Relaxed structures: Rb3Bi

A uniaxial stress strained Rb3Bi along [110]. Positive strain is tensile. The atoms and the rest of the lattice relaxed, so that the only stress is the imposed one.

Rb3Bi (Fm-3m), unstable to distortion according to a learned potential, relaxed in RPBE (SIESTA):
{"group": "Fm-3m", "cell": {"a": 9.351}, "sites": [["Bi", "4a", 0, 0, 0], ["Rb", "4b", 0, 0, 0.5], ["Rb", "8c", 0.25, 0.25, 0.25]]}

Rb3Bi (Fm-3m), -1.6% uniaxial strain along [110], relaxed in r2SCAN (VASP):
{"group": "Immm", "cell": {"a": 6.265, "b": 6.326, "c": 9.151}, "sites": [["Bi", "2a", 0, 0, 0], ["Rb", "2c", 0, 0, 0.5], ["Rb", "4j", 0, 0.5, 0.2503]]}

Rb3Bi (Fm-3m), -1.6% uniaxial strain along [110], relaxed in PBEsol (VASP):
{"group": "Immm", "cell": {"a": 6.202, "b": 6.256, "c": 9.076}, "sites": [["Bi", "2a", 0, 0, 0], ["Rb", "2c", 0, 0, 0.5], ["Rb", "4j", 0, 0.5, 0.2504]]}

Rb3Bi (Fm-3m), -1.6% uniaxial strain along [110], relaxed in RPBE (SIESTA):
{"group": "Immm", "cell": {"a": 6.506, "b": 6.569, "c": 9.516}, "sites": [["Bi", "2a", 0, 0, 0], ["Rb", "2c", 0, 0, 0.5], ["Rb", "4j", 0, 0.5, 0.2507]]}

Rb3Bi (Fm-3m), -0.8% uniaxial strain along [110], relaxed in r2SCAN (VASP):
{"group": "Immm", "cell": {"a": 6.316, "b": 6.346, "c": 9.076}, "sites": [["Bi", "2a", 0, 0, 0], ["Rb", "2c", 0, 0, 0.5], ["Rb", "4j", 0, 0.5, 0.2502]]}

Rb3Bi (Fm-3m), -0.8% uniaxial strain along [110], relaxed in PBEsol (VASP):
{"group": "Immm", "cell": {"a": 6.253, "b": 6.28, "c": 8.995}, "sites": [["Bi", "2a", 0, 0, 0], ["Rb", "2c", 0, 0, 0.5], ["Rb", "4j", 0, 0.5, 0.2502]]}

Rb3Bi (Fm-3m), -0.8% uniaxial strain along [110], relaxed in RPBE (SIESTA):
{"group": "Immm", "cell": {"a": 6.559, "b": 6.589, "c": 9.429}, "sites": [["Bi", "2a", 0, 0, 0], ["Rb", "2c", 0, 0, 0.5], ["Rb", "4j", 0, 0.5, 0.2503]]}

Rb3Bi (Fm-3m), +0.8% uniaxial strain along [110], relaxed in r2SCAN (VASP):
{"group": "Immm", "cell": {"a": 6.387, "b": 6.418, "c": 8.934}, "sites": [["Bi", "2a", 0, 0, 0], ["Rb", "2c", 0, 0, 0.5], ["Rb", "4j", 0, 0.5, 0.2502]]}

Rb3Bi (Fm-3m), +0.8% uniaxial strain along [110], relaxed in PBEsol (VASP):
{"group": "Immm", "cell": {"a": 6.326, "b": 6.354, "c": 8.838}, "sites": [["Bi", "2a", 0, 0, 0], ["Rb", "2c", 0, 0, 0.5], ["Rb", "4j", 0, 0.5, 0.2502]]}

Rb3Bi (Fm-3m), +0.8% uniaxial strain along [110], relaxed in RPBE (SIESTA):
{"group": "Immm", "cell": {"a": 6.632, "b": 6.665, "c": 9.276}, "sites": [["Bi", "2a", 0, 0, 0], ["Rb", "2c", 0, 0, 0.5], ["Rb", "4j", 0, 0.5, 0.2504]]}

Rb3Bi (Fm-3m), +1.6% uniaxial strain along [110], relaxed in r2SCAN (VASP):
{"group": "Immm", "cell": {"a": 6.406, "b": 6.469, "c": 8.866}, "sites": [["Bi", "2a", 0, 0, 0], ["Rb", "2c", 0, 0, 0.5], ["Rb", "4j", 0, 0.5, 0.2503]]}

Rb3Bi (Fm-3m), +1.6% uniaxial strain along [110], relaxed in PBEsol (VASP):
{"group": "Immm", "cell": {"a": 6.348, "b": 6.404, "c": 8.765}, "sites": [["Bi", "2a", 0, 0, 0], ["Rb", "2c", 0, 0, 0.5], ["Rb", "4j", 0, 0.5, 0.2504]]}

Rb3Bi (Fm-3m), +1.6% uniaxial strain along [110], relaxed in RPBE (SIESTA):
{"group": "Immm", "cell": {"a": 6.645, "b": 6.718, "c": 9.218}, "sites": [["Bi", "2a", 0, 0, 0], ["Rb", "2c", 0, 0, 0.5], ["Rb", "4j", 0, 0.5, 0.2507]]}

Rb3Bi (Fm-3m), +1.6% uniaxial strain along [110], other dimensions held, relaxed in r2SCAN (VASP):
{"group": "Immm", "cell": {"a": 6.367, "b": 6.469, "c": 9.004}, "sites": [["Bi", "2a", 0, 0, 0], ["Rb", "2c", 0, 0, 0.5], ["Rb", "4j", 0, 0.5, 0.2506]]}

Rb3Bi (Fm-3m), +1.6% uniaxial strain along [110], other dimensions held, relaxed in PBEsol (VASP):
{"group": "Immm", "cell": {"a": 6.303, "b": 6.404, "c": 8.914}, "sites": [["Bi", "2a", 0, 0, 0], ["Rb", "2c", 0, 0, 0.5], ["Rb", "4j", 0, 0.5, 0.2508]]}

Rb3Bi (Fm-3m), +1.6% uniaxial strain along [110], other dimensions held, relaxed in RPBE (SIESTA):
{"group": "Immm", "cell": {"a": 6.612, "b": 6.718, "c": 9.351}, "sites": [["Bi", "2a", 0, 0, 0], ["Rb", "2c", 0, 0, 0.5], ["Rb", "4j", 0, 0.5, 0.2512]]}
